Relaxed structures: GaZnAlO4

One point defect at a time was put into GaZnAlO4: O vacancy (next to 1 Ga and 3 Zn); Ga-on-Al antisite; Ga-on-Zn antisite. The perfect cell has 28 atoms. Its lattice was held, and the atoms relaxed.

A neutral O vacancy (next to 1 Ga and 3 Zn) in GaZnAlO4 (R3m), 28-atom cell, relaxed in PBEsol (VASP):
{"group": "R3m", "cell": {"a": 6.247, "c": 25.7}, "sites": [["Al", "3a", 0, 0, 0.0041], ["Al", "9b", 0.0059, 0.5029, 0.0008], ["Ga", "3a", 0, 0, 0.77], ["Ga", "9b", 0.1676, 0.3352, 0.121], ["O", "3a", 0, 0, 0.1167], ["O", "3a", 0, 0, 0.3002], ["O", "3a", 0, 0, 0.6999], ["O", "9b", 0.1692, 0.3384, 0.6352], ["O", "9b", 0.1707, 0.3415, 0.0404], ["O", "9b", 0.171, 0.3419, 0.1982], ["O", "9b", 0.174, 0.3481, 0.456], ["Zn", "3a", 0, 0, 0.2232], ["Zn", "9b", 0.1919, 0.3838, 0.5562]]}

A neutral Ga-on-Al antisite in GaZnAlO4 (R3m), 28-atom cell, relaxed in PBEsol (VASP):
{"group": "R3m", "cell": {"a": 6.247, "c": 25.7}, "sites": [["Al", "9b", 0.1667, 0.3335, 0.3373], ["Ga", "3a", 0, 0, 0.0045], ["Ga", "3a", 0, 0, 0.7848], ["Ga", "9b", 0.1668, 0.3336, 0.1186], ["O", "3a", 0, 0, 0.1146], ["O", "3a", 0, 0, 0.3007], ["O", "3a", 0, 0, 0.7061], ["O", "3a", 0, 0, 0.8631], ["O", "9b", 0.0012, 0.5006, 0.8624], ["O", "9b", 0.0103, 0.5052, 0.3009], ["O", "9b", 0.1667, 0.3335, 0.4504], ["O", "9b", 0.1715, 0.3429, 0.0388], ["Zn", "3a", 0, 0, 0.2255], ["Zn", "9b", 0.0006, 0.5003, 0.2251]]}

A neutral Ga-on-Zn antisite in GaZnAlO4 (R3m), 28-atom cell, relaxed in PBEsol (VASP):
{"group": "R3m", "cell": {"a": 6.247, "c": 25.7}, "sites": [["Al", "3a", 0, 0, 0.002], ["Al", "9b", 0.1693, 0.3385, 0.3367], ["Ga", "3a", 0, 0, 0.2243], ["Ga", "3a", 0, 0, 0.7871], ["Ga", "9b", 0.1669, 0.3337, 0.1144], ["O", "3a", 0, 0, 0.117], ["O", "3a", 0, 0, 0.2981], ["O", "3a", 0, 0, 0.7059], ["O", "3a", 0, 0, 0.8646], ["O", "9b", 0.0011, 0.5005, 0.3019], ["O", "9b", 0.0019, 0.5009, 0.1196], ["O", "9b", 0.0123, 0.5061, 0.8651], ["O", "9b", 0.1695, 0.3389, 0.0371], ["Zn", "9b", 0.0007, 0.5003, 0.2255]]}
